Relaxed structures: ScSb5Se3Te6

One point defect at a time was put into ScSb5Se3Te6: Sc-on-Sb antisite (site 2 of 5); Te-on-Sb antisite (site 2 of 5); Te vacancy (site 1 of 6). The perfect cell has 30 atoms. Its lattice was held, and the atoms relaxed.

ScSb5Se3Te6 (P1), relaxed in r2SCAN+D3(BJ):
30
Lattice="0 -8.3029 0 10.8701 -2.0757 0.0097 -4.8221 -4.1515 10.1645" pbc="T T T"
Te 6.024 -6.225 1.542
Te 6.024 -2.074 1.542
Te 2.394 -8.303 1.595
Te 9.679 -8.303 1.569
Te 2.394 -4.152 1.595
Te 9.679 -4.152 1.569
Sb 3.58 -10.379 3.298
Sb 0.012 -8.303 3.34
Sb 7.248 -8.301 3.259
Sb 3.58 -6.228 3.298
Sb 0.012 -4.151 3.34
Sb 7.248 -4.15 3.259
Se 1.228 -10.378 5.049
Se 1.228 -6.226 5.049
Se 8.304 -10.377 5.16
Se 4.993 -8.304 5.245
Se 8.304 -6.226 5.16
Se 4.993 -4.152 5.245
Sc 6.097 -10.379 6.709
Sc 6.097 -6.228 6.709
Sb 2.447 -8.303 6.945
Sb 2.447 -4.152 6.945
Sb -1.276 -10.38 6.965
Sb -1.276 -6.229 6.965
Te -3.686 -10.379 8.48
Te 3.735 -10.378 8.534
Te -3.686 -6.228 8.48
Te 3.735 -6.227 8.534
Te 0.017 -12.455 8.623
Te 0.017 -8.304 8.623

ScSb5Se3Te6 (P1), relaxed in rVV10:
30
Lattice="0 -8.4837 0 11.0968 -2.1209 0.0109 -4.9215 -4.2419 10.1158" pbc="T T T"
Te 6.153 -6.361 1.45
Te 6.153 -2.119 1.45
Te 2.44 -8.484 1.497
Te 9.883 -8.483 1.485
Te 2.44 -4.242 1.497
Te 9.883 -4.241 1.485
Sb 3.652 -10.605 3.232
Sb 7.403 -8.483 3.188
Sb 3.652 -6.364 3.232
Sb 7.403 -4.241 3.188
Sb 0.017 -8.482 3.287
Sb 0.017 -4.24 3.287
Se 1.247 -10.604 5.036
Se 1.247 -6.362 5.036
Se 8.475 -10.605 5.155
Se 5.098 -8.485 5.239
Se 8.475 -6.363 5.155
Se 5.098 -4.243 5.239
Sc 6.226 -10.605 6.691
Sc 6.226 -6.363 6.691
Sb -1.301 -10.606 6.989
Sb 2.506 -8.483 6.971
Sb -1.301 -6.364 6.989
Sb 2.506 -4.241 6.971
Te -3.798 -10.605 8.495
Te -3.798 -6.363 8.495
Te 3.845 -10.604 8.568
Te 3.845 -6.362 8.568
Te 0.017 -12.727 8.676
Te 0.017 -8.485 8.676

A neutral Sc-on-Sb antisite (site 2 of 5) in ScSb5Se3Te6 (P1), 30-atom cell, relaxed in r2SCAN+D3(BJ):
30
Lattice="0 -8.3029 0 10.8701 -2.0757 0.0097 -4.8221 -4.1515 10.1645" pbc="T T T"
Te 9.688 -4.159 1.491
Te 2.424 -8.302 1.627
Te 9.658 -8.297 1.555
Te 5.984 -6.226 1.574
Te 2.398 -4.143 1.617
Te 6.03 -2.069 1.555
Sb 7.246 -4.129 3.163
Sb -0.001 -8.309 3.314
Sb 7.27 -8.33 3.337
Sb 3.632 -6.208 3.275
Sb -0.025 -4.143 3.303
Sb 3.562 -10.389 3.382
Se 1.224 -10.368 5.022
Se 8.388 -10.258 5.209
Se 0.936 -6.239 5.156
Se -2.476 -4.273 5.22
Se 5.011 -8.307 5.253
Se 5.08 -4.146 5.254
Sc 6.137 -10.335 6.75
Sc 6.145 -6.273 6.749
Sc -1.322 -6.227 6.715
Sb 2.394 -8.294 6.978
Sb 2.432 -4.158 6.961
Sb -1.219 -10.391 7.064
Te -0.014 -12.556 8.539
Te -3.666 -10.381 8.506
Te 3.726 -10.385 8.512
Te -0.038 -8.207 8.549
Te -3.619 -6.229 8.461
Te 3.735 -6.221 8.525

A neutral Sc-on-Sb antisite (site 2 of 5) in ScSb5Se3Te6 (P1), 30-atom cell, relaxed in rVV10:
30
Lattice="0 -8.4837 0 11.0968 -2.1209 0.0109 -4.9215 -4.2419 10.1158" pbc="T T T"
Te 9.895 -4.248 1.423
Te 2.47 -8.484 1.529
Te 9.866 -8.478 1.473
Te 6.119 -6.362 1.473
Te 2.448 -4.235 1.521
Te 6.157 -2.117 1.459
Sb 7.401 -4.225 3.111
Sb 7.417 -8.506 3.246
Sb 3.708 -6.345 3.209
Sb 3.643 -10.617 3.311
Sb 0.009 -8.493 3.26
Sb -0.011 -4.23 3.256
Se 1.253 -10.597 5.014
Se 8.559 -10.483 5.214
Se 0.957 -6.371 5.158
Se -2.529 -4.364 5.219
Se 5.109 -8.486 5.252
Se 5.179 -4.238 5.252
Sc 6.262 -10.554 6.736
Sc -1.352 -6.363 6.705
Sc 6.274 -6.416 6.736
Sb 2.449 -8.474 7.008
Sb 2.489 -4.249 6.991
Sb -1.25 -10.612 7.082
Te -3.781 -10.606 8.517
Te -3.697 -6.365 8.467
Te -0.035 -12.85 8.576
Te 3.83 -10.607 8.553
Te -0.059 -8.362 8.589
Te 3.848 -6.36 8.561

A neutral Te-on-Sb antisite (site 2 of 5) in ScSb5Se3Te6 (P1), 30-atom cell, relaxed in r2SCAN+D3(BJ):
30
Lattice="0 -8.3029 0 10.8701 -2.0757 0.0097 -4.8221 -4.1515 10.1645" pbc="T T T"
Te 5.969 -6.285 1.394
Te 6.013 -2.113 1.515
Te 2.349 -8.322 1.588
Te 9.681 -8.302 1.589
Te 2.361 -4.152 1.587
Te 9.683 -4.147 1.618
Sb 7.219 -8.32 3.184
Sb 3.603 -6.241 3.209
Sb 3.563 -10.389 3.288
Sb 7.227 -4.152 3.282
Sb 0.007 -8.303 3.388
Sb 0.006 -4.155 3.379
Se 8.229 -10.481 5.008
Se 1.257 -10.371 5.067
Se 1.261 -6.205 5.091
Se 4.967 -8.299 5.247
Se 8.312 -6.243 5.178
Se 4.956 -4.155 5.254
Sc 6.084 -10.402 6.665
Sc 6.093 -6.205 6.685
Sb 2.497 -8.265 6.909
Sb -1.247 -10.422 7.013
Te -1.27 -6.29 6.977
Sb 2.437 -4.109 7.047
Te -3.672 -6.248 8.438
Te -3.686 -10.377 8.469
Te 3.8 -10.318 8.547
Te 0.012 -8.276 8.624
Te 3.769 -6.221 8.555
Te 0.109 -12.261 8.829

A neutral Te-on-Sb antisite (site 2 of 5) in ScSb5Se3Te6 (P1), 30-atom cell, relaxed in rVV10:
30
Lattice="0 -8.4837 0 11.0968 -2.1209 0.0109 -4.9215 -4.2419 10.1158" pbc="T T T"
Te 6.106 -6.408 1.323
Te 6.144 -2.143 1.423
Te 2.403 -8.494 1.492
Te 9.889 -8.478 1.504
Te 2.412 -4.242 1.493
Te 9.893 -4.232 1.526
Sb 7.382 -8.494 3.133
Sb 3.644 -10.607 3.216
Sb 3.671 -6.372 3.162
Sb 7.395 -4.225 3.215
Sb 0.015 -8.479 3.324
Sb 0.014 -4.241 3.323
Se 8.413 -10.682 5.028
Se 1.275 -10.596 5.057
Se 1.273 -6.339 5.084
Se 5.077 -8.481 5.235
Se 8.484 -6.38 5.174
Se 5.068 -4.249 5.239
Sc 6.201 -10.634 6.647
Sc 6.218 -6.341 6.669
Sb -1.292 -10.638 6.999
Sb 2.545 -8.455 6.953
Te -1.297 -6.427 7.023
Sb 2.5 -4.21 7.04
Te -3.799 -10.604 8.48
Te -3.797 -6.39 8.46
Te 3.905 -10.555 8.581
Te 3.878 -6.358 8.586
Te 0.019 -8.491 8.697
Te 0.085 -12.572 8.826

A neutral Te vacancy (site 1 of 6) in ScSb5Se3Te6 (P1), 30-atom cell, relaxed in r2SCAN+D3(BJ):
29
Lattice="0 -8.3029 0 10.8701 -2.0757 0.0097 -4.8221 -4.1515 10.1645" pbc="T T T"
Te 9.687 -8.295 1.525
Te 9.672 -4.147 1.481
Te 6.009 -2.089 1.546
Te 2.439 -8.311 1.604
Te 6 -6.245 1.551
Te 2.471 -4.151 1.578
Sb 7.268 -4.129 3.145
Sb 0.027 -4.235 3.207
Sb 3.623 -10.375 3.311
Sb 0.007 -8.265 3.291
Sb 3.599 -6.233 3.324
Sb 7.207 -8.297 3.4
Se 1.154 -6.241 4.976
Se 8.305 -10.363 5.12
Se 1.226 -10.334 5.096
Se 5.031 -8.284 5.234
Se -2.484 -4.235 5.243
Se 5.039 -4.176 5.271
Sc 6.114 -10.401 6.713
Sc 6.094 -6.206 6.807
Sb -1.401 -6.08 6.849
Sb 1.956 -8.539 7.034
Sb 2.505 -4.255 6.983
Sb -0.958 -10.138 7.05
Te 3.661 -10.372 8.477
Te -3.566 -10.319 8.46
Te 3.696 -6.306 8.526
Te -3.695 -6.231 8.517
Te 0.02 -12.396 8.573

A neutral Te vacancy (site 1 of 6) in ScSb5Se3Te6 (P1), 30-atom cell, relaxed in rVV10:
29
Lattice="0 -8.4837 0 11.0968 -2.1209 0.0109 -4.9215 -4.2419 10.1158" pbc="T T T"
Te 9.878 -8.485 1.44
Te 9.884 -4.242 1.425
Te 6.128 -2.142 1.447
Te 2.483 -8.49 1.512
Te 6.131 -6.375 1.468
Te 2.533 -4.252 1.479
Sb 0.027 -4.317 3.139
Sb 7.408 -4.218 3.109
Sb 3.695 -10.608 3.24
Sb 0.019 -8.455 3.249
Sb 7.364 -8.467 3.315
Sb 3.674 -6.375 3.27
Se 1.192 -6.388 5.004
Se 1.236 -10.553 5.083
Se 8.486 -10.602 5.132
Se 5.135 -8.468 5.24
Se 8.557 -6.43 5.227
Se 5.151 -4.27 5.268
Sc 6.241 -10.625 6.707
Sc 6.226 -6.36 6.781
Sb -1.403 -6.228 6.856
Sb 2.546 -4.322 7.009
Sb -1.02 -10.349 7.076
Sb 2.025 -8.672 7.054
Te -3.684 -10.556 8.486
Te 3.772 -10.583 8.512
Te -3.785 -6.374 8.529
Te 3.792 -6.45 8.548
Te 0.017 -12.679 8.631
